Relaxed structures: Hf5Te4

Films of Hf5Te4 with (110) faces were cut to different thicknesses. Each has the bulk's composition, and bare surfaces. The in-plane lattice was held at the bulk's, and all atoms relaxed.

Hf5Te4 (I4/m), relaxed in r2SCAN+rVV10:
{"group": "I4/m", "cell": {"a": 10.665, "c": 3.771}, "sites": [["Hf", "2a", 0, 0, 0], ["Hf", "8h", 0.1324, 0.8101, 0.5], ["Te", "8h", 0.0511, 0.2851, 0]]}

The (110) surface of Hf5Te4 (I4/m), 7.5 Å film, relaxed in r2SCAN:
9
Lattice="7.8126 -0.0097 0 -0.9153 3.6791 0 0 0 18.0683" pbc="T T F"
Te 1.224 2.258 6.451
Hf 6.508 3.573 6.895
Te 4.892 1.217 7.225
Hf 2.459 0.612 8.603
Hf -0.458 1.84 9.034
Hf 4.438 3.058 9.465
Te 2.006 2.452 10.843
Hf 0.389 0.097 11.174
Te 5.673 1.411 11.617

The (110) surface of Hf5Te4 (I4/m), 7.5 Å film, relaxed in PBEsol:
9
Lattice="7.7354 0.0053 0 -0.8993 3.6147 0 0 0 18.0683" pbc="T T F"
Te 1.238 2.227 6.474
Hf 6.44 3.521 6.874
Te 4.815 1.198 7.225
Hf 2.415 0.601 8.618
Hf -0.45 1.807 9.034
Hf 4.421 3.019 9.451
Te 2.021 2.422 10.843
Hf 0.396 0.099 11.194
Te 5.598 1.393 11.594

The (110) surface of Hf5Te4 (I4/m), 7.5 Å film, relaxed in r2SCAN+rVV10:
9
Lattice="7.7743 -0.0082 0 -0.9101 3.6582 0 0 0 18.0683" pbc="T T F"
Te 1.228 2.248 6.455
Hf 6.476 3.553 6.885
Te 4.861 1.209 7.223
Hf 2.442 0.608 8.609
Hf -0.455 1.829 9.034
Hf 4.422 3.042 9.46
Te 2.003 2.441 10.845
Hf 0.389 0.097 11.184
Te 5.636 1.402 11.614

The (110) surface of Hf5Te4 (I4/m), 15.0 Å film, relaxed in r2SCAN:
18
Lattice="7.8126 -0.0097 0 -0.9153 3.6791 0 0 0 25.5689" pbc="T T F"
Te 1.215 2.256 6.427
Hf 6.504 3.571 6.877
Te 4.897 1.218 7.165
Hf 2.444 0.608 8.537
Hf -0.442 1.843 9.048
Hf 4.516 3.077 9.401
Te 2.027 2.458 10.739
Hf 0.442 0.11 11.415
Te 5.653 1.406 11.535
Te 1.702 0.423 14.034
Hf 6.913 1.72 14.154
Te 4.413 3.051 14.83
Hf 1.924 2.432 16.168
Hf 6.882 3.665 16.521
Hf 4.911 1.222 17.032
Te 2.458 0.612 18.404
Hf -0.064 1.937 18.692
Te 5.225 3.253 19.142

The (110) surface of Hf5Te4 (I4/m), 15.0 Å film, relaxed in PBEsol:
18
Lattice="7.7354 0.0053 0 -0.8993 3.6147 0 0 0 25.5689" pbc="T T F"
Te 1.217 2.222 6.487
Hf 6.424 3.517 6.892
Te 4.806 1.196 7.21
Hf 2.391 0.595 8.596
Hf 7.284 1.812 9.077
Hf 4.467 3.031 9.441
Te 2.01 2.419 10.796
Hf 0.419 0.104 11.445
Te 5.558 1.383 11.562
Te 1.728 0.43 14.007
Hf 6.867 1.708 14.124
Te 4.376 3.008 14.773
Hf 1.919 2.397 16.128
Hf 0.002 0 16.492
Hf 4.895 1.218 16.973
Te 2.479 0.617 18.358
Hf -0.037 1.91 18.677
Te 5.169 3.205 19.082

The (110) surface of Hf5Te4 (I4/m), 15.0 Å film, relaxed in r2SCAN+rVV10:
18
Lattice="7.7743 -0.0082 0 -0.9101 3.6582 0 0 0 25.5689" pbc="T T F"
Te 1.221 2.246 6.448
Hf 6.471 3.552 6.88
Te 4.864 1.21 7.182
Hf 2.427 0.604 8.564
Hf -0.443 1.832 9.061
Hf 4.49 3.059 9.417
Te 2.019 2.445 10.767
Hf 0.434 0.108 11.429
Te 5.609 1.396 11.545
Te 1.71 0.425 14.024
Hf 6.885 1.713 14.14
Te 4.391 3.035 14.802
Hf 1.919 2.42 16.152
Hf 6.852 3.647 16.508
Hf 4.892 1.217 17.005
Te 2.455 0.611 18.387
Hf -0.062 1.927 18.689
Te 5.188 3.233 19.12

The (110) surface of Hf5Te4 (I4/m), 22.5 Å film, relaxed in r2SCAN:
27
Lattice="7.8126 -0.0097 0 -0.9153 3.6791 0 0 0 33.0695" pbc="T T F"
Te 1.22 2.257 6.386
Hf 6.511 3.573 6.842
Te 4.902 1.219 7.119
Hf 2.449 0.609 8.492
Hf -0.44 1.844 9.01
Hf 4.518 3.077 9.358
Te 2.028 2.458 10.698
Hf 0.442 0.11 11.383
Te 5.656 1.407 11.492
Te 1.709 0.425 13.99
Hf 6.926 1.723 14.095
Te 4.431 3.056 14.775
Hf 1.907 2.428 16.097
Hf 0 0 16.535
Hf 4.99 1.242 16.972
Te 2.467 0.614 18.294
Hf -0.029 1.946 18.974
Te 5.188 3.244 19.079
Te 1.242 2.262 21.577
Hf 6.455 3.559 21.687
Te 4.869 1.211 22.372
Hf 2.379 0.592 23.711
Hf 7.337 1.825 24.06
Hf 4.448 3.06 24.578
Te 1.995 2.45 25.951
Hf 0.386 0.096 26.228
Te 5.677 1.412 26.683

The (110) surface of Hf5Te4 (I4/m), 22.5 Å film, relaxed in PBEsol:
27
Lattice="7.7354 0.0053 0 -0.8993 3.6147 0 0 0 33.0695" pbc="T T F"
Te 1.249 2.23 6.48
Hf 6.457 3.526 6.889
Te 4.838 1.204 7.202
Hf 2.42 0.602 8.587
Hf -0.424 1.814 9.071
Hf 4.494 3.037 9.433
Te 2.037 2.426 10.79
Hf 0.445 0.111 11.443
Te 5.586 1.39 11.555
Te 1.73 0.43 14.003
Hf 6.875 1.71 14.119
Te 4.381 3.009 14.759
Hf 1.9 2.392 16.109
Hf 0 0 16.535
Hf 4.936 1.228 16.961
Te 2.455 0.611 18.31
Hf -0.039 1.91 18.95
Te 5.107 3.19 19.067
Te 1.25 2.23 21.514
Hf 6.391 3.509 21.627
Te 4.799 1.194 22.28
Hf 2.342 0.583 23.636
Hf 7.26 1.806 23.998
Hf 4.416 3.018 24.483
Te 1.998 2.416 25.867
Hf 0.379 0.094 26.181
Te 5.587 1.39 26.589

The (110) surface of Hf5Te4 (I4/m), 22.5 Å film, relaxed in r2SCAN+rVV10:
27
Lattice="7.7743 -0.0082 0 -0.9101 3.6582 0 0 0 33.0695" pbc="T T F"
Te 1.222 2.246 6.426
Hf 6.474 3.553 6.864
Te 4.866 1.211 7.157
Hf 2.427 0.604 8.538
Hf -0.445 1.832 9.041
Hf 4.489 3.059 9.395
Te 2.017 2.444 10.743
Hf 0.432 0.107 11.415
Te 5.609 1.396 11.522
Te 1.717 0.427 13.999
Hf 6.898 1.716 14.103
Te 4.406 3.038 14.769
Hf 1.903 2.416 16.103
Hf 0 0 16.535
Hf 4.961 1.234 16.966
Te 2.458 0.612 18.301
Hf -0.034 1.934 18.966
Te 5.147 3.223 19.071
Te 1.255 2.254 21.547
Hf 6.432 3.543 21.655
Te 4.848 1.206 22.327
Hf 2.375 0.591 23.675
Hf 7.309 1.818 24.028
Hf 4.437 3.046 24.532
Te 1.998 2.439 25.913
Hf 0.39 0.097 26.206
Te 5.642 1.404 26.643
